Trigonal SnSiSe4 from first principles

This crystal was built from SnSiO4 (P-3m1; itself made from SiO2 by substitution) by replacing O by Se.

VASP relaxed the cell in LDA, with PBE PAW potentials (Si, Se, Sn_d), a 520 eV cutoff, Gaussian smearing of 0.1 eV. A copy was also relaxed with the machine-learned potential MACE-MPA-0.

Computing times, on virtual CPUs of a shared server
Method | k-points | One run
LDA (VASP) | 5×5×3 | 3.1 min on 2 CPUs
MACE-MPA-0 | n/a | under 1 s on 1 CPU
One run is the wall time to compute the 12-atom cell from scratch, at fixed geometry with those k-points, plus any analysis of its bands, orbitals and charges, which differs between methods.

An atom moved by 1.1 Å as the cell relaxed, so its bonds may not be those that it was built with. The cell's proportions changed by 83% as it relaxed. A machine-learned potential finds that this structure, once disturbed, distorts and gains at least 453 meV per atom. The density of states is a broadened average over interpolated bands, and can be 20% or more from the value at the Fermi level itself.

Property | Method and value
Formation energy (eV/atom) | LDA gives 0.371, MACE-MPA-0 gives 0.259
Volume per atom (Å³) | LDA gives 42.34, MACE-MPA-0 gives 45.57
Density of states within 0.4 eV of E_F (states/eV per atom) | LDA gives 0.33

It has no band gap in LDA, and the states at the Fermi level are mainly Se p and Sn p. With 7×7×4 k-points in place of 5×5×3, LDA gives a formation energy of 0.420 eV/atom and a density of states within 0.4 eV of E_F of 0.49 states/eV per atom.

At 0 K, MACE-MPA-0 finds it unstable, with imaginary vibration at the zone centre (down to 39i cm⁻¹). In LDA it is unstable against its elements.

data_SnSiSe4
_symmetry_space_group_name_H-M 'P-3m1'
_symmetry_Int_Tables_number 164
_cell_length_a 5.642
_cell_length_b 5.642
_cell_length_c 18.429
_cell_angle_alpha 90
_cell_angle_beta 90
_cell_angle_gamma 120
loop_
_atom_site_label
_atom_site_fract_x
_atom_site_fract_y
_atom_site_fract_z
Se1 0 0.5 0
Se2 0 0.5 0.5
Se3 0.3333 0.6667 0.2264
Si1 0.3333 0.6667 0.1067
Sn1 0.3333 0.6667 0.3748